Relaxed structures: AgCu3O2

One point defect at a time was put into AgCu3O2: Ag-on-Cu antisite; Ag vacancy; H interstitial. The perfect cell has 24 atoms. Its lattice was held, and the atoms relaxed.

AgCu3O2 (R-3m), relaxed in r2SCAN:
{"group": "R-3m", "cell": {"a": 5.67, "c": 9.127}, "sites": [["Ag", "3b", 0, 0, 0.5], ["Cu", "9d", 0, 0.5, 0.5], ["O", "6c", 0, 0, 0.2544]]}

AgCu3O2 (R-3m), relaxed in PBEsol:
{"group": "R-3m", "cell": {"a": 5.575, "c": 9.196}, "sites": [["Ag", "3b", 0, 0, 0.5], ["Cu", "9d", 0, 0.5, 0.5], ["O", "6c", 0, 0, 0.2591]]}

AgCu3O2 (R-3m), relaxed in r2SCAN+D3(BJ):
{"group": "R-3m", "cell": {"a": 5.622, "c": 9.102}, "sites": [["Ag", "3b", 0, 0, 0.5], ["Cu", "9d", 0, 0.5, 0.5], ["O", "6c", 0, 0, 0.2566]]}

A neutral Ag-on-Cu antisite in AgCu3O2 (R-3m), 24-atom cell, relaxed in r2SCAN:
{"group": "C2/m", "cell": {"a": 8.938, "b": 11.34, "c": 7.219, "beta": 112.17}, "sites": [["Ag", "2a", 0, 0, 0], ["Ag", "4g", 0, 0.2552, 0], ["Ag", "4i", 0.2425, 0.5, 0.4959], ["Cu", "2b", 0, 0.5, 0], ["Cu", "4f", 0.25, 0.25, 0.5], ["Cu", "8j", 0.1241, 0.1271, 0.7372], ["Cu", "8j", 0.1301, 0.376, 0.7534], ["O", "4i", 0.0004, 0.5, 0.2521], ["O", "4i", 0.0052, 0, 0.2885], ["O", "8j", 0.2415, 0.2487, 0.2435]]}

A neutral Ag-on-Cu antisite in AgCu3O2 (R-3m), 24-atom cell, relaxed in PBEsol:
{"group": "C2/m", "cell": {"a": 8.89, "b": 11.15, "c": 7.13, "beta": 110.94}, "sites": [["Ag", "2a", 0, 0, 0], ["Ag", "4g", 0, 0.2548, 0], ["Ag", "4i", 0.2424, 0.5, 0.4953], ["Cu", "2b", 0, 0.5, 0], ["Cu", "4f", 0.25, 0.25, 0.5], ["Cu", "8j", 0.123, 0.1272, 0.7378], ["Cu", "8j", 0.1298, 0.3757, 0.7532], ["O", "4i", 0.0051, 0.5, 0.2569], ["O", "4i", 0.0106, 0, 0.2917], ["O", "8j", 0.2376, 0.2494, 0.2393]]}

A neutral Ag-on-Cu antisite in AgCu3O2 (R-3m), 24-atom cell, relaxed in r2SCAN+D3(BJ):
{"group": "C2/m", "cell": {"a": 8.886, "b": 11.243, "c": 7.165, "beta": 111.88}, "sites": [["Ag", "2a", 0, 0, 0], ["Ag", "4g", 0, 0.2553, 0], ["Ag", "4i", 0.242, 0.5, 0.4958], ["Cu", "2b", 0, 0.5, 0], ["Cu", "4f", 0.25, 0.25, 0.5], ["Cu", "8j", 0.1236, 0.1272, 0.7372], ["Cu", "8j", 0.1303, 0.3759, 0.7536], ["O", "4i", 0.0022, 0.5, 0.2541], ["O", "4i", 0.0077, 0, 0.2908], ["O", "8j", 0.2395, 0.249, 0.2414]]}

A neutral Ag vacancy in AgCu3O2 (R-3m), 24-atom cell, relaxed in r2SCAN:
{"group": "R-3m", "cell": {"a": 11.34, "c": 9.127}, "sites": [["Ag", "9d", 0, 0.5, 0.5], ["Cu", "18g", 0, 0.2563, 0.5], ["Cu", "18h", 0.0813, 0.1627, 0.1839], ["O", "6c", 0, 0, 0.2773], ["O", "18h", 0.0071, 0.5035, 0.7546]]}

A neutral Ag vacancy in AgCu3O2 (R-3m), 24-atom cell, relaxed in PBEsol:
{"group": "R-3m", "cell": {"a": 11.15, "c": 9.196}, "sites": [["Ag", "9d", 0, 0.5, 0.5], ["Cu", "18g", 0, 0.2568, 0.5], ["Cu", "18h", 0.0813, 0.1626, 0.1854], ["O", "6c", 0, 0, 0.2836], ["O", "18h", 0.0078, 0.5039, 0.7505]]}

A neutral Ag vacancy in AgCu3O2 (R-3m), 24-atom cell, relaxed in r2SCAN+D3(BJ):
{"group": "R-3m", "cell": {"a": 11.243, "c": 9.102}, "sites": [["Ag", "9d", 0, 0.5, 0.5], ["Cu", "18g", 0, 0.2566, 0.5], ["Cu", "18h", 0.081, 0.1621, 0.1904], ["O", "6c", 0, 0, 0.2883], ["O", "18h", 0.0096, 0.5048, 0.7545]]}

A neutral H interstitial in AgCu3O2 (R-3m), 24-atom cell, relaxed in r2SCAN:
{"group": "R3m", "cell": {"a": 11.34, "c": 9.127}, "sites": [["Ag", "3a", 0, 0, 0.0418], ["Ag", "9b", 0.001, 0.5005, 0.9938], ["Cu", "9b", 0.0867, 0.1734, 0.631], ["Cu", "9b", 0.1698, 0.0849, 0.364], ["Cu", "18c", 0.0005, 0.2401, 0.9937], ["H", "3a", 0, 0, 0.824], ["O", "3a", 0, 0, 0.2876], ["O", "3a", 0, 0, 0.7131], ["O", "9b", 0.0115, 0.5058, 0.7597], ["O", "9b", 0.1732, 0.3463, 0.5616]]}

A neutral H interstitial in AgCu3O2 (R-3m), 24-atom cell, relaxed in PBEsol:
{"group": "R3m", "cell": {"a": 11.15, "c": 9.196}, "sites": [["Ag", "3a", 0, 0, 0.0401], ["Ag", "9b", 0.0007, 0.5004, 0.9943], ["Cu", "9b", 0.0864, 0.1728, 0.6277], ["Cu", "9b", 0.1688, 0.0844, 0.3657], ["Cu", "18c", 0.0006, 0.241, 0.9943], ["H", "3a", 0, 0, 0.8276], ["O", "3a", 0, 0, 0.2807], ["O", "3a", 0, 0, 0.7153], ["O", "9b", 0.0122, 0.5061, 0.7649], ["O", "9b", 0.174, 0.348, 0.5573]]}

A neutral H interstitial in AgCu3O2 (R-3m), 24-atom cell, relaxed in r2SCAN+D3(BJ):
{"group": "R3m", "cell": {"a": 11.243, "c": 9.102}, "sites": [["Ag", "3a", 0, 0, 0.5418], ["Ag", "9b", 0.0009, 0.5004, 0.4934], ["Cu", "9b", 0.0865, 0.173, 0.1319], ["Cu", "9b", 0.1699, 0.085, 0.8639], ["Cu", "18c", 0.0003, 0.2404, 0.4931], ["H", "3a", 0, 0, 0.328], ["O", "3a", 0, 0, 0.2165], ["O", "3a", 0, 0, 0.7856], ["O", "9b", 0.0122, 0.5061, 0.2609], ["O", "9b", 0.1729, 0.3458, 0.0595]]}
